Relaxed structures: ZnTiNb2O8

One point defect at a time was put into ZnTiNb2O8: O vacancy (site 2 of 4); Ti-on-Nb antisite (6-fold site); Ti-on-Nb antisite (4-fold site). The perfect cell has 24 atoms. Its lattice was held, and the atoms relaxed.

A neutral O vacancy (site 2 of 4) in ZnTiNb2O8 (P2), 24-atom cell, spin-polarized, relaxed in r2SCAN:
23
Lattice="-4.5664 0 -4.957 4.8259 0 -4.9588 4.6961 -5.6877 -0.0009" pbc="T T T"
O 3.66 -4.437 -8.872
O 1.439 -3.284 -8.303
O 1.314 -0.453 -8.256
Nb 2.445 -5.03 -7.365
Nb 0.241 -2.119 -7.408
O -0.936 -0.47 -6.652
O 3.58 -3.248 -6.502
O 6.168 -4.423 -5.922
O 1.478 -4.559 -5.817
O 1.3 -1.766 -5.829
Zn 4.818 -5.657 -4.981
Zn 9.44 -5.648 -4.913
Ti 7.276 -3.148 -4.938
Ti 2.537 -2.901 -4.914
O -1.069 -1.682 -4.169
O 3.733 -1.74 -4.12
O 3.46 -4.481 -4.049
O 1.376 -3.24 -3.368
O 1.138 -0.505 -3.25
Nb -0.072 -2.237 -2.656
Nb 2.462 -5.018 -2.507
O -1.006 -0.482 -1.678
O 3.526 -3.26 -1.64

A neutral O vacancy (site 2 of 4) in ZnTiNb2O8 (P2), 24-atom cell, spin-polarized, relaxed in PBEsol:
23
Lattice="-4.5529 0 -4.941 4.8201 0 -4.9506 4.6865 -5.6654 -0.0048" pbc="T T T"
O 3.679 -4.478 -8.889
O 1.482 -3.249 -8.303
O 1.319 -0.447 -8.225
Nb 0.236 -2.091 -7.393
Nb 2.437 -4.99 -7.339
O -0.931 -0.465 -6.644
O 3.579 -3.235 -6.517
O 6.134 -4.384 -5.9
O 1.469 -4.522 -5.793
O 1.305 -1.748 -5.824
Zn 4.804 -5.628 -4.982
Ti 7.298 -3.218 -4.892
Ti 2.517 -2.895 -4.907
Zn 4.779 -0.035 -4.926
O -1.068 -1.717 -4.158
O 3.746 -1.741 -4.116
O 3.458 -4.462 -4.041
O 1.37 -3.212 -3.342
O 1.124 -0.483 -3.247
Nb -0.066 -2.184 -2.632
Nb 2.451 -4.962 -2.497
O -1.003 -0.474 -1.686
O 3.479 -3.228 -1.613

A neutral O vacancy (site 2 of 4) in ZnTiNb2O8 (P2), 24-atom cell, spin-polarized, relaxed in r2SCAN+D3(BJ)-ATM:
23
Lattice="-4.5613 0 -4.9421 4.8221 0 -4.9454 4.6917 -5.6696 -0.0017" pbc="T T T"
O 3.663 -4.412 -8.843
O 1.436 -3.28 -8.282
O 1.313 -0.456 -8.237
Nb 0.24 -2.116 -7.39
Nb 2.446 -5.016 -7.346
O -0.934 -0.473 -6.63
O 3.577 -3.242 -6.48
O 6.161 -4.408 -5.908
O 1.476 -4.541 -5.801
O 1.299 -1.752 -5.812
Zn 4.819 -5.637 -4.968
Zn 9.431 -5.626 -4.901
Ti 7.264 -3.126 -4.929
Ti 2.531 -2.888 -4.901
O -1.074 -1.668 -4.154
O 3.729 -1.728 -4.109
O 3.462 -4.467 -4.038
O 1.379 -3.235 -3.359
O 1.139 -0.511 -3.241
Nb -0.072 -2.236 -2.648
Nb 2.461 -5.007 -2.502
O -1.002 -0.487 -1.67
O 3.525 -3.255 -1.633

A neutral Ti-on-Nb antisite (6-fold site) in ZnTiNb2O8 (P2), 24-atom cell, spin-polarized, relaxed in r2SCAN:
24
Lattice="-4.5664 0 -4.957 4.8259 0 -4.9588 4.6961 -5.6877 -0.0009" pbc="T T T"
O 3.483 -4.557 -9.149
O 1.467 -3.219 -8.298
O 1.267 -0.418 -8.216
Nb 2.497 -4.991 -7.393
Nb 0.195 -2.107 -7.437
O -0.878 -0.418 -6.657
O 3.636 -3.25 -6.585
O 1.498 -4.512 -5.852
O 1.28 -1.793 -5.829
O 6.299 -4.557 -5.726
Ti 2.478 -2.947 -4.958
Ti 7.174 -2.852 -4.959
Zn 4.824 -0.077 -4.999
Zn 0.131 -0.077 -4.918
O 3.457 -4.512 -4.065
O -0.998 -1.81 -4.074
O 3.675 -1.793 -4.088
O 1.319 -3.25 -3.332
O 1.159 -0.45 -3.223
Nb 2.459 -4.991 -2.523
Ti 0.065 -2.143 -2.479
O -1.03 -0.45 -1.735
O 3.489 -3.219 -1.619
O 1.128 -1.81 -0.884

A neutral Ti-on-Nb antisite (6-fold site) in ZnTiNb2O8 (P2), 24-atom cell, spin-polarized, relaxed in PBEsol:
24
Lattice="-4.5529 0 -4.941 4.8201 0 -4.9506 4.6865 -5.6654 -0.0048" pbc="T T T"
O 3.496 -4.532 -9.106
O 1.474 -3.215 -8.283
O 1.268 -0.424 -8.198
Nb 2.507 -4.964 -7.382
Nb 0.2 -2.105 -7.419
O 3.627 -3.236 -6.568
O -0.867 -0.424 -6.64
O 1.5 -4.492 -5.836
O 1.281 -1.78 -5.818
O 6.278 -4.532 -5.741
Ti 7.163 -2.852 -4.953
Zn 4.815 -0.068 -4.986
Ti 2.477 -2.942 -4.948
Zn 0.139 -0.068 -4.91
O 3.454 -4.492 -4.061
O -0.99 -1.807 -4.063
O 3.673 -1.78 -4.079
O 1.327 -3.236 -3.328
O 1.154 -0.448 -3.214
Nb 2.447 -4.964 -2.514
Ti 0.067 -2.137 -2.473
O -1.02 -0.448 -1.732
O 3.479 -3.215 -1.613
O 1.123 -1.807 -0.882

A neutral Ti-on-Nb antisite (6-fold site) in ZnTiNb2O8 (P2), 24-atom cell, spin-polarized, relaxed in r2SCAN+D3(BJ)-ATM:
24
Lattice="-4.5613 0 -4.9421 4.8221 0 -4.9454 4.6917 -5.6696 -0.0017" pbc="T T T"
O 3.483 -4.542 -9.123
O 1.468 -3.214 -8.277
O 1.267 -0.421 -8.196
Nb 2.496 -4.978 -7.372
Nb 0.196 -2.104 -7.416
O 3.634 -3.243 -6.565
O -0.876 -0.421 -6.635
O 1.494 -4.495 -5.835
O 1.281 -1.78 -5.813
O 6.291 -4.542 -5.712
Zn 4.82 -0.074 -4.985
Ti 2.476 -2.934 -4.945
Ti 7.168 -2.841 -4.946
Zn 0.133 -0.074 -4.904
O 3.459 -4.495 -4.054
O -0.997 -1.799 -4.063
O 3.672 -1.78 -4.076
O 1.318 -3.243 -3.324
O 1.159 -0.453 -3.216
Nb 2.456 -4.978 -2.517
Ti 0.065 -2.136 -2.472
O -1.028 -0.453 -1.728
O 3.485 -3.214 -1.612
O 1.127 -1.799 -0.881

A neutral Ti-on-Nb antisite (4-fold site) in ZnTiNb2O8 (P2), 24-atom cell, spin-polarized, relaxed in r2SCAN:
24
Lattice="-4.5664 0 -4.957 4.8259 0 -4.9588 4.6961 -5.6877 -0.0009" pbc="T T T"
O 3.564 -4.526 -9.034
O 1.467 -3.254 -8.325
O 1.286 -0.429 -8.181
Nb 2.543 -5.008 -7.437
Nb 0.272 -2.098 -7.432
O -0.889 -0.436 -6.649
O 3.619 -3.254 -6.55
O 1.522 -4.526 -5.841
O 6.257 -4.533 -5.836
O 1.28 -1.813 -5.815
Ti 7.191 -2.971 -5.05
Zn 4.826 -5.661 -4.959
Zn 4.826 -0.036 -4.959
Ti 2.461 -2.971 -4.867
O 3.395 -4.533 -4.082
O -1.021 -1.813 -4.101
O 3.682 -1.805 -4.086
O 1.31 -3.228 -3.328
O 1.148 -0.436 -3.266
Ti 2.413 -5.003 -2.479
Nb -0.013 -2.098 -2.484
O -1.026 -0.429 -1.735
O 3.516 -3.228 -1.631
O 1.144 -1.805 -0.872

A neutral Ti-on-Nb antisite (4-fold site) in ZnTiNb2O8 (P2), 24-atom cell, spin-polarized, relaxed in PBEsol:
24
Lattice="-4.5529 0 -4.941 4.8201 0 -4.9506 4.6865 -5.6654 -0.0048" pbc="T T T"
O 3.576 -4.502 -9.008
O 1.479 -3.244 -8.31
O 1.285 -0.428 -8.16
Nb 2.544 -4.976 -7.421
Nb 0.28 -2.092 -7.411
O -0.877 -0.435 -6.634
O 3.608 -3.244 -6.533
O 1.512 -4.502 -5.835
O 6.243 -4.514 -5.834
O 1.282 -1.804 -5.8
Ti 7.172 -2.977 -5.05
Zn 4.82 -5.64 -4.951
Zn 4.82 -0.042 -4.951
Ti 2.468 -2.977 -4.851
O 3.398 -4.514 -4.067
O -1.014 -1.804 -4.092
O 3.682 -1.79 -4.079
O 1.316 -3.217 -3.321
O 1.144 -0.435 -3.258
Ti 2.41 -4.971 -2.475
Nb -0.013 -2.092 -2.48
O -1.018 -0.428 -1.732
O 3.504 -3.217 -1.63
O 1.138 -1.79 -0.871

A neutral Ti-on-Nb antisite (4-fold site) in ZnTiNb2O8 (P2), 24-atom cell, spin-polarized, relaxed in r2SCAN+D3(BJ)-ATM:
24
Lattice="-4.5613 0 -4.9421 4.8221 0 -4.9454 4.6917 -5.6696 -0.0017" pbc="T T T"
O 3.567 -4.508 -9.007
O 1.468 -3.248 -8.305
O 1.286 -0.43 -8.161
Nb 2.541 -4.994 -7.416
Nb 0.272 -2.094 -7.411
O -0.887 -0.439 -6.628
O 3.615 -3.248 -6.528
O 1.516 -4.508 -5.826
O 6.246 -4.517 -5.822
O 1.28 -1.8 -5.797
Ti 7.185 -2.961 -5.035
Zn 4.822 -5.643 -4.945
Ti 2.459 -2.961 -4.855
Zn 4.822 -0.034 -4.945
O 3.398 -4.517 -4.069
O -1.019 -1.8 -4.09
O 3.678 -1.791 -4.075
O 1.31 -3.224 -3.319
O 1.148 -0.439 -3.26
Ti 2.411 -4.986 -2.473
Nb -0.011 -2.094 -2.476
O -1.025 -0.43 -1.726
O 3.513 -3.224 -1.626
O 1.144 -1.791 -0.871
